Relaxed structures: VB

In VB, every B atom was replaced by C or Ga. Each began in the structure of VB, and the atoms and the lattice relaxed within its symmetry.

VB (Cmcm), relaxed in HSE06 (our DFT code):
{"group": "Cmcm", "cell": {"a": 3.008, "b": 7.95, "c": 2.945}, "sites": [["B", "4c", 0, 0.4363, 0.75], ["V", "4c", 0, 0.1481, 0.75]]}

VC (Cmcm), unstable to distortion according to a learned potential, relaxed in HSE06 (our DFT code) (doubtful: it relaxed to a cell whose proportions differ from the given one's by over 8%):
{"group": "Cmcm", "cell": {"a": 2.885, "b": 7.45, "c": 3.077}, "sites": [["C", "4c", 0, 0.4166, 0.25], ["V", "4c", 0, 0.134, 0.25]]}

VGa (Cmcm), relaxed in LDA (GPAW):
{"group": "Cmcm", "cell": {"a": 2.686, "b": 9.858, "c": 4.063}, "sites": [["Ga", "4c", 0, 0.4249, 0.25], ["V", "4c", 0, 0.1733, 0.25]]}

VGa (Cmcm), relaxed in HSE06 (our DFT code):
{"group": "Cmcm", "cell": {"a": 2.671, "b": 10.248, "c": 4.057}, "sites": [["Ga", "4c", 0, 0.4267, 0.25], ["V", "4c", 0, 0.178, 0.25]]}

VC (Cmcm), held on the lattice of VB, relaxed in HSE06 (our DFT code):
{"group": "Cmcm", "cell": {"a": 3.008, "b": 7.951, "c": 2.945}, "sites": [["C", "4c", 0, 0.3864, 0.75], ["V", "4c", 0, 0.1317, 0.75]]}
